Relaxed structures: BaVO2H

One point defect at a time was put into BaVO2H: O vacancy; Ba vacancy; O interstitial. The perfect cell has 30 atoms. Its lattice was held, and the atoms relaxed.

BaVO2H (P4/mmm), spin-polarized, relaxed in r2SCAN+D3(BJ)-ATM:
{"group": "P4/mmm", "cell": {"a": 3.996, "c": 3.878}, "sites": [["Ba", "1a", 0, 0, 0], ["H", "1c", 0.5, 0.5, 0], ["O", "2e", 0, 0.5, 0.5], ["V", "1d", 0.5, 0.5, 0.5]]}

A neutral Ba vacancy in BaVO2H (P4/mmm), 30-atom cell, spin-polarized, relaxed in r2SCAN:
{"group": "C2/m", "cell": {"a": 11.173, "b": 8.01, "c": 8.759, "beta": 106.99}, "sites": [["Ba", "2b", 0, 0.5, 0], ["Ba", "4i", 0.1685, 0, 0.6727], ["Ba", "4i", 0.1722, 0.5, 0.6665], ["H", "4h", 0, 0.2502, 0.5], ["H", "8j", 0.165, 0.2494, 0.1656], ["O", "4f", 0.25, 0.25, 0.5], ["O", "4i", 0.0806, 0, 0.34], ["O", "4i", 0.081, 0.5, 0.3317], ["O", "4i", 0.2444, 0.5, 0.0026], ["O", "8j", 0.0876, 0.2528, 0.8292], ["V", "4e", 0.25, 0.25, 0], ["V", "8j", 0.078, 0.2452, 0.3273]]}

A neutral Ba vacancy in BaVO2H (P4/mmm), 30-atom cell, spin-polarized, relaxed in PBEsol:
{"group": "C2/m", "cell": {"a": 11.108, "b": 7.834, "c": 8.795, "beta": 108.7}, "sites": [["Ba", "2b", 0, 0.5, 0], ["Ba", "4i", 0.1682, 0, 0.672], ["Ba", "4i", 0.1719, 0.5, 0.668], ["H", "4h", 0, 0.2503, 0.5], ["H", "8j", 0.1654, 0.25, 0.1662], ["O", "4f", 0.25, 0.25, 0.5], ["O", "4i", 0.081, 0, 0.3383], ["O", "4i", 0.0817, 0.5, 0.3322], ["O", "4i", 0.2457, 0.5, 0.0024], ["O", "8j", 0.0868, 0.2522, 0.8297], ["V", "4e", 0.25, 0.25, 0], ["V", "8j", 0.0791, 0.2456, 0.3287]]}

A neutral Ba vacancy in BaVO2H (P4/mmm), 30-atom cell, spin-polarized, relaxed in r2SCAN+D3(BJ)-ATM:
{"group": "C2/m", "cell": {"a": 11.137, "b": 7.993, "c": 8.724, "beta": 106.87}, "sites": [["Ba", "2b", 0, 0.5, 0], ["Ba", "4i", 0.1683, 0, 0.6727], ["Ba", "4i", 0.1721, 0.5, 0.6666], ["H", "4h", 0, 0.2502, 0.5], ["H", "8j", 0.1651, 0.2495, 0.1656], ["O", "4f", 0.25, 0.25, 0.5], ["O", "4i", 0.0807, 0, 0.3396], ["O", "4i", 0.081, 0.5, 0.3316], ["O", "4i", 0.2446, 0.5, 0.0024], ["O", "8j", 0.0874, 0.2526, 0.8296], ["V", "4e", 0.25, 0.25, 0], ["V", "8j", 0.0781, 0.2452, 0.3271]]}

A neutral O interstitial in BaVO2H (P4/mmm), 30-atom cell, spin-polarized, relaxed in r2SCAN:
31
Lattice="-4.005 4.005 3.8947 -4.005 -4.005 3.8947 4.005 0 7.7895" pbc="T T T"
O -1.905 -0.073 2.03
V -1.855 1.938 2.082
H -1.934 -2.067 3.893
Ba -3.947 -0.073 3.894
Ba 0.103 -0.082 3.893
H -1.917 1.938 3.945
Ba -3.947 3.949 3.894
V -1.918 -2.067 5.822
O -1.908 -0.068 5.828
O 2.11 -0.076 5.766
O -3.909 1.938 5.838
V -1.9 1.938 5.835
O -3.896 -2.067 5.882
O -5.91 -0.056 5.924
V -5.911 1.938 5.877
H -1.908 -2.067 7.742
Ba 0.076 -0.171 7.744
Ba -3.902 -0.047 7.787
H -1.886 1.938 7.76
H 1.126 1.938 8.084
O 0.124 1.938 9.63
O -3.913 -2.067 9.724
V -1.921 -2.067 9.665
O 0.097 -2.067 9.707
O -5.913 -0.061 9.722
O -1.895 -0.054 9.661
O -3.9 1.938 9.702
V -1.871 1.938 9.669
Ba -3.929 0.042 11.639
O -1.948 -2.067 11.697
H -1.882 1.938 11.664

A neutral O interstitial in BaVO2H (P4/mmm), 30-atom cell, spin-polarized, relaxed in PBEsol:
31
Lattice="-3.9169 3.9169 3.9374 -3.9169 -3.9169 3.9374 3.9169 0 7.8747" pbc="T T T"
O -1.844 -0.076 2.045
Ba -3.851 -0.061 3.913
Ba 0.104 -0.083 3.937
H -1.872 1.895 3.942
Ba -3.851 3.851 3.913
H -1.888 -2.022 3.976
O 2.056 -0.077 5.833
V -1.882 -2.022 5.857
O -1.868 -0.064 5.883
V -5.769 1.895 5.919
O -3.813 1.895 5.896
V -1.862 1.895 5.912
O 0.071 1.895 5.878
V -5.695 -2.022 6.042
O -3.783 -2.022 5.955
O -5.761 -0.051 5.983
Ba 0.061 -0.174 7.828
H -1.844 1.895 7.795
H -1.877 -2.022 7.884
Ba -3.813 -0.044 7.874
H 1.082 1.895 8.29
O 0.133 1.895 9.725
V -1.892 -2.022 9.783
O 0.102 -2.022 9.827
O -5.785 -0.063 9.82
O -1.861 -0.049 9.771
O -3.837 1.895 9.798
V -1.845 1.895 9.786
O -1.917 -2.022 11.825
Ba -3.856 0.048 11.765
H -1.844 1.895 11.776

A neutral O interstitial in BaVO2H (P4/mmm), 30-atom cell, spin-polarized, relaxed in r2SCAN+D3(BJ)-ATM:
31
Lattice="-3.9964 3.9964 3.8775 -3.9964 -3.9964 3.8775 3.9964 0 7.7551" pbc="T T T"
O -1.902 -0.074 2.02
V -1.851 1.934 2.076
H -1.93 -2.063 3.876
Ba -3.939 -0.073 3.877
Ba 0.102 -0.083 3.875
H -1.913 1.934 3.931
Ba -3.939 3.94 3.877
O 2.106 -0.077 5.741
V -1.914 -2.063 5.796
O -1.904 -0.068 5.802
O -3.901 1.934 5.812
V -1.896 1.934 5.81
O 0.091 1.934 5.804
O -3.887 -2.063 5.857
O -5.898 -0.055 5.898
V -5.899 1.934 5.85
H -1.904 -2.063 7.705
Ba 0.078 -0.17 7.71
H -1.881 1.934 7.727
Ba -3.894 -0.046 7.753
H 1.122 1.934 8.048
V -1.916 -2.063 9.618
O -1.891 -0.052 9.618
V -1.866 1.934 9.627
O 0.123 1.934 9.591
O 0.097 -2.063 9.664
O -5.901 -0.061 9.679
O -3.892 1.934 9.658
O -1.943 -2.063 11.645
Ba -3.918 0.041 11.588
H -1.878 1.934 11.613
